Relaxed structures: CdHgSSe

One point defect at a time was put into CdHgSSe: Cd vacancy; Li interstitial. The perfect cell has 36 atoms. Its lattice was held, and the atoms relaxed.

CdHgSSe (P3m1), relaxed in r2SCAN (VASP):
{"group": "P3m1", "cell": {"a": 4.275, "c": 6.967}, "sites": [["Cd", "1b", "1/3", "2/3", 0.9904], ["Hg", "1a", 0, 0, 0.5084], ["S", "1b", "1/3", "2/3", 0.6237], ["Se", "1a", 0, 0, 0.1235]]}

A neutral Cd vacancy in CdHgSSe (P3m1), 36-atom cell, spin-polarized, relaxed in r2SCAN (VASP):
{"group": "R3m", "cell": {"a": 12.826, "c": 20.902}, "sites": [["Cd", "3a", 0, 0, 0.1157], ["Cd", "3a", 0, 0, 0.446], ["Cd", "18c", 0.0068, 0.3366, 0.4468], ["Hg", "9b", 0.2086, 0.1043, 0.9409], ["Hg", "9b", 0.2197, 0.1098, 0.6152], ["Hg", "9b", 0.2198, 0.4396, 0.9384], ["S", "3a", 0, 0, 0.2377], ["S", "3a", 0, 0, 0.568], ["S", "3a", 0, 0, 0.8933], ["S", "18c", 0.0012, 0.3317, 0.57], ["Se", "9b", 0.2029, 0.1014, 0.7401], ["Se", "9b", 0.2215, 0.4431, 0.0686], ["Se", "9b", 0.2218, 0.4437, 0.7366]]}

A neutral Cd vacancy in CdHgSSe (P3m1), 36-atom cell, spin-polarized, relaxed in PBE (Quantum ESPRESSO):
{"group": "R3m", "cell": {"a": 12.953, "c": 21.123}, "sites": [["Cd", "3a", 0, 0, 0.1156], ["Cd", "3a", 0, 0, 0.4468], ["Cd", "18c", 0.0066, 0.3362, 0.4468], ["Hg", "9b", 0.2097, 0.1049, 0.9409], ["Hg", "9b", 0.22, 0.44, 0.9385], ["Hg", "9b", 0.2204, 0.1102, 0.6152], ["S", "3a", 0, 0, 0.2373], ["S", "3a", 0, 0, 0.5685], ["S", "3a", 0, 0, 0.8949], ["S", "18c", 0.0013, 0.3321, 0.5697], ["Se", "9b", 0.2041, 0.102, 0.7398], ["Se", "9b", 0.2218, 0.4435, 0.7367], ["Se", "9b", 0.2218, 0.4436, 0.0686]]}

A neutral Li interstitial in CdHgSSe (P3m1), 36-atom cell, relaxed in r2SCAN (VASP):
{"group": "R3m", "cell": {"a": 12.826, "c": 20.902}, "sites": [["Cd", "9b", 0.2202, 0.1101, 0.8952], ["Cd", "9b", 0.2206, 0.4411, 0.2253], ["Cd", "9b", 0.2209, 0.4419, 0.893], ["Hg", "9b", 0.0924, 0.5462, 0.7113], ["Hg", "9b", 0.1019, 0.551, 0.0559], ["Hg", "9b", 0.1076, 0.5538, 0.3855], ["Li", "3a", 0, 0, 0.1128], ["S", "9b", 0.2093, 0.1046, 0.3476], ["S", "9b", 0.217, 0.1085, 0.0178], ["S", "9b", 0.2205, 0.1102, 0.6808], ["Se", "9b", 0.1087, 0.2175, 0.1779], ["Se", "9b", 0.1095, 0.5547, 0.1835], ["Se", "9b", 0.1106, 0.2212, 0.8484]]}

A neutral Li interstitial in CdHgSSe (P3m1), 36-atom cell, relaxed in PBE (Quantum ESPRESSO):
{"group": "R3m", "cell": {"a": 12.953, "c": 21.123}, "sites": [["Cd", "9b", 0.2199, 0.4398, 0.8939], ["Cd", "9b", 0.2204, 0.1102, 0.8942], ["Cd", "9b", 0.2219, 0.4439, 0.2251], ["Hg", "9b", 0.099, 0.5495, 0.7132], ["Hg", "9b", 0.1046, 0.5523, 0.0539], ["Hg", "9b", 0.1092, 0.5546, 0.3847], ["Li", "3a", 0, 0, 0.1233], ["S", "9b", 0.2149, 0.1074, 0.3481], ["S", "9b", 0.2193, 0.1096, 0.0164], ["S", "9b", 0.2213, 0.1106, 0.6803], ["Se", "9b", 0.1087, 0.2174, 0.1793], ["Se", "9b", 0.1094, 0.5547, 0.182], ["Se", "9b", 0.1104, 0.2208, 0.8476]]}
